Relaxed structures: SrZn2Sb2

A uniaxial stress strained SrZn2Sb2 along [1-100]. Positive strain is tensile. The atoms and the rest of the lattice relaxed, so that the only stress is the imposed one.

SrZn2Sb2 (P-3m1), -1.2% uniaxial strain along [1-100], relaxed in r2SCAN (VASP):
{"group": "C2/m", "cell": {"a": 7.721, "b": 4.525, "c": 7.755, "beta": 91.42}, "sites": [["Sb", "4i", 0.1738, 0.5, 0.2723], ["Sr", "2a", 0, 0, 0], ["Zn", "4i", 0.1588, 0.5, 0.6327]]}

SrZn2Sb2 (P-3m1), -1.2% uniaxial strain along [1-100], relaxed in PBEsol (VASP):
{"group": "C2/m", "cell": {"a": 7.668, "b": 4.496, "c": 7.635, "beta": 90.59}, "sites": [["Sb", "4i", 0.168, 0.5, 0.2701], ["Sr", "2a", 0, 0, 0], ["Zn", "4i", 0.1659, 0.5, 0.6334]]}

SrZn2Sb2 (P-3m1), +1.2% uniaxial strain along [1-100], relaxed in r2SCAN (VASP):
{"group": "C2/m", "cell": {"a": 7.907, "b": 4.499, "c": 7.71, "beta": 90.84}, "sites": [["Sb", "4i", 0.1627, 0.5, 0.7282], ["Sr", "2a", 0, 0, 0], ["Zn", "4i", 0.1711, 0.5, 0.3663]]}

SrZn2Sb2 (P-3m1), +1.2% uniaxial strain along [1-100], relaxed in PBEsol (VASP):
{"group": "C2/m", "cell": {"a": 7.854, "b": 4.467, "c": 7.583, "beta": 90.57}, "sites": [["Sb", "4i", 0.1652, 0.5, 0.7298], ["Sr", "2a", 0, 0, 0], ["Zn", "4i", 0.1676, 0.5, 0.3641]]}

SrZn2Sb2 (P-3m1), +2.4% uniaxial strain along [1-100], relaxed in r2SCAN (VASP):
{"group": "C2/m", "cell": {"a": 8.001, "b": 4.488, "c": 7.69, "beta": 90.5}, "sites": [["Sb", "4i", 0.1671, 0.5, 0.7283], ["Sr", "2a", 0, 0, 0], ["Zn", "4i", 0.165, 0.5, 0.3661]]}

SrZn2Sb2 (P-3m1), +2.4% uniaxial strain along [1-100], relaxed in PBEsol (VASP):
{"group": "C2/m", "cell": {"a": 7.948, "b": 4.454, "c": 7.559, "beta": 90.97}, "sites": [["Sb", "4i", 0.1645, 0.5, 0.7298], ["Sr", "2a", 0, 0, 0], ["Zn", "4i", 0.1678, 0.5, 0.3633]]}

SrZn2Sb2 (P-3m1), +2.4% uniaxial strain along [1-100], other dimensions held, relaxed in r2SCAN (VASP):
{"group": "C2/m", "cell": {"a": 8.001, "b": 4.511, "c": 7.736, "beta": 90.0}, "sites": [["Sb", "4i", 0.1677, 0.5, 0.7276], ["Sr", "2a", 0, 0, 0], ["Zn", "4i", 0.1647, 0.5, 0.3659]]}

SrZn2Sb2 (P-3m1), +2.4% uniaxial strain along [1-100], other dimensions held, relaxed in PBEsol (VASP):
{"group": "C2/m", "cell": {"a": 7.947, "b": 4.481, "c": 7.609, "beta": 90.0}, "sites": [["Sb", "4i", 0.1688, 0.5, 0.7291], ["Sr", "2a", 0, 0, 0], ["Zn", "4i", 0.1629, 0.5, 0.3638]]}
